Relaxed structures: MoCo4Cu

In MoCo4Cu, every Co atom was replaced by Ni, Ru or Rh. Each began in the structure of MoCo4Cu, and the atoms and the lattice relaxed within its symmetry.

MoCo4Cu (I422), spin-polarized, unstable to distortion according to a learned potential, relaxed in PBEsol (VASP):
{"group": "I422", "cell": {"a": 5.426, "c": 4.863}, "sites": [["Co", "8j", 0.1429, 0.3571, 0.25], ["Cu", "2a", 0, 0, 0], ["Mo", "2b", 0, 0, 0.5]]}

MoCo4Cu (I422), spin-polarized, unstable to distortion according to a learned potential, relaxed in BEEF-vdW (VASP) (doubtful):
{"group": "I422", "cell": {"a": 5.55, "c": 4.95}, "sites": [["Co", "8j", 0.1433, 0.3567, 0.25], ["Cu", "2a", 0, 0, 0], ["Mo", "2b", 0, 0, 0.5]]}

MoNi4Cu (I422), unstable to distortion according to a learned potential, relaxed in PBEsol (VASP):
{"group": "I422", "cell": {"a": 5.465, "c": 4.923}, "sites": [["Cu", "2a", 0, 0, 0], ["Mo", "2b", 0, 0, 0.5], ["Ni", "8j", 0.1477, 0.3523, 0.25]]}

MoRu4Cu (I422), unstable to distortion according to a learned potential, relaxed in PBEsol (VASP):
{"group": "I422", "cell": {"a": 5.889, "c": 4.83}, "sites": [["Cu", "2a", 0, 0, 0], ["Mo", "2b", 0, 0, 0.5], ["Ru", "8j", 0.1454, 0.3546, 0.25]]}

MoRh4Cu (I422), unstable to distortion according to a learned potential, relaxed in PBEsol (VASP) (doubtful: two programs disagree under PBEsol):
{"group": "I422", "cell": {"a": 5.854, "c": 4.942}, "sites": [["Cu", "2a", 0, 0, 0], ["Mo", "2b", 0, 0, 0.5], ["Rh", "8j", 0.1502, 0.3498, 0.25]]}

MoRh4Cu (I422), unstable to distortion according to a learned potential, relaxed in BEEF-vdW (VASP):
{"group": "I422", "cell": {"a": 5.949, "c": 5.059}, "sites": [["Cu", "2a", 0, 0, 0], ["Mo", "2b", 0, 0, 0.5], ["Rh", "8j", 0.151, 0.349, 0.25]]}

MoRu4Cu (I422), held on the lattice of MoCo4Cu, relaxed in r2SCAN (VASP):
{"group": "I422", "cell": {"a": 5.569, "c": 4.851}, "sites": [["Cu", "2a", 0, 0, 0], ["Mo", "2b", 0, 0, 0.5], ["Ru", "8j", 0.1489, 0.3511, 0.25]]}

MoRu4Cu (I422), held on the lattice of MoCo4Cu, relaxed in PBEsol (VASP):
{"group": "I422", "cell": {"a": 5.426, "c": 4.863}, "sites": [["Cu", "2a", 0, 0, 0], ["Mo", "2b", 0, 0, 0.5], ["Ru", "8j", 0.1504, 0.3496, 0.25]]}
